Relaxed structures: Ag8In3

In Ag8In3, a fraction x of the In atoms was replaced by Ga. Every composition used one cell of 11 atoms with 3 of these sites, and the atoms and the lattice relaxed.

Ag8In2Ga (C2/m), relaxed in PBEsol (VASP):
{"group": "C2/m", "cell": {"a": 9.28, "b": 4.021, "c": 10.639, "beta": 105.55}, "sites": [["Ag", "4i", 0.044, 0.5, 0.8256], ["Ag", "4i", 0.1352, 0.5, 0.4521], ["Ag", "4i", 0.1782, 0, 0.266], ["Ag", "4i", 0.2234, 0.5, 0.0857], ["Ga", "2a", 0, 0, 0], ["In", "4i", 0.0968, 0, 0.6446]]}

Ag8InGa2 (Cm), relaxed in PBEsol (VASP):
{"group": "Cm", "cell": {"a": 9.196, "b": 3.991, "c": 10.522, "beta": 105.79}, "sites": [["Ag", "2a", 0.0444, 0.5, 0.825], ["Ag", "2a", 0.1334, 0.5, 0.4483], ["Ag", "2a", 0.183, 0, 0.2712], ["Ag", "2a", 0.2229, 0.5, 0.0906], ["Ag", "2a", 0.2775, 0, 0.9158], ["Ag", "2a", 0.3213, 0.5, 0.7313], ["Ag", "2a", 0.366, 0, 0.5414], ["Ag", "2a", 0.4543, 0, 0.1815], ["Ga", "2a", 0.4022, 0.5, 0.3533], ["Ga", "2a", 0.4997, 0.5, 0.0028], ["In", "2a", 0.0953, 0, 0.6389]]}

Ag8Ga3 (C2/m), relaxed in PBEsol (VASP):
{"group": "C2/m", "cell": {"a": 9.137, "b": 3.918, "c": 10.477, "beta": 106.14}, "sites": [["Ag", "4i", 0.0444, 0.5, 0.8184], ["Ag", "4i", 0.131, 0.5, 0.4536], ["Ag", "4i", 0.1869, 0, 0.2752], ["Ag", "4i", 0.222, 0.5, 0.0888], ["Ga", "2a", 0, 0, 0], ["Ga", "4i", 0.0935, 0, 0.6403]]}
